Crystal record: Fe4PtNi3 (P4/mmm)

The starting structure is that of NiFe (P4/mmm), with 1/4 of the Ni replaced by Pt in one ordered arrangement.

The geometry is from PBEsol (VASP, 450 eV cutoff) under symmetry constraints. Values from the machine-learned potential PET-OMat-S follow a separate relaxation.

Computing times, on virtual CPUs of a shared server
Method | k-points | One run
PBEsol (VASP) | 11×11×5 | 3 min on 6 CPUs
PET-OMat-S | n/a | under 1 s on 1 CPU
One run is the wall time to compute the 8-atom cell from scratch, at fixed geometry with those k-points, plus any analysis of its bands, orbitals and charges, which differs between methods.

The density of states is a broadened average over interpolated bands, and can be 20% or more from the value at the Fermi level itself. The spins were started parallel, and another order may lie lower. The k-mesh alone can make changes of about 3% in the density of states, so its trend here is hardly resolved.

data_Fe4PtNi3
_symmetry_space_group_name_H-M 'P4/mmm'
_symmetry_Int_Tables_number 123
_cell_length_a 3.568
_cell_length_b 3.568
_cell_length_c 7.198
_cell_angle_alpha 90
_cell_angle_beta 90
_cell_angle_gamma 90
loop_
_atom_site_label
_atom_site_fract_x
_atom_site_fract_y
_atom_site_fract_z
Fe1 0 0.5 0.2601
Ni1 0.5 0.5 0.5
Ni2 0.5 0.5 0
Ni3 0 0 0.5
Pt1 0 0 0

Property | PBEsol | PET-OMat-S
Formation energy (eV/atom) | −0.091 | −0.109
Spin moment per atom (μB) | 1.59 | n/a
Volume per atom (Å³) | 11.46 | 11.92
Bulk modulus (GPa) | n/a | 169
Density of states at E_F (states/eV per atom) | 0.65 | n/a

It has no band gap in PBEsol, and the states at the Fermi level are mainly Fe d and Ni d.

At 0 K, PET-OMat-S finds no imaginary vibration in a supercell of 32 atoms.